Relaxed structures: Pd4CuAg

In Pd4CuAg, a fraction x of the Pd atoms was replaced by Ni. Every composition used one cell of 12 atoms with 8 of these sites, and the atoms and the lattice relaxed.

Pd4CuAg (P-1), relaxed in PBEsol (VASP):
{"group": "P-1", "cell": {"a": 3.899, "b": 4.732, "c": 5.428, "alpha": 107.01, "beta": 90.02, "gamma": 114.32}, "sites": [["Ag", "1b", 0, 0, 0.5], ["Cu", "1a", 0, 0, 0], ["Pd", "2i", 0.3305, 0.6607, 0.1621], ["Pd", "2i", 0.3381, 0.6759, 0.6751]]}

Ni2Pd2CuAg (P-1), spin-polarized, relaxed in PBEsol (VASP):
{"group": "P-1", "cell": {"a": 3.835, "b": 4.47, "c": 5.213, "alpha": 76.96, "beta": 89.94, "gamma": 64.62}, "sites": [["Ag", "1b", 0, 0, 0.5], ["Cu", "1a", 0, 0, 0], ["Ni", "2i", 0.3318, 0.3365, 0.6676], ["Pd", "2i", 0.3322, 0.3357, 0.1665]]}

Ni4CuAg (P-1), spin-polarized, relaxed in PBEsol (VASP):
{"group": "P-1", "cell": {"a": 3.538, "b": 4.425, "c": 5.096, "alpha": 73.24, "beta": 89.96, "gamma": 66.46}, "sites": [["Ag", "1b", 0, 0, 0.5], ["Cu", "1a", 0, 0, 0], ["Ni", "2i", 0.3235, 0.3532, 0.154], ["Ni", "2i", 0.3314, 0.3373, 0.6765]]}
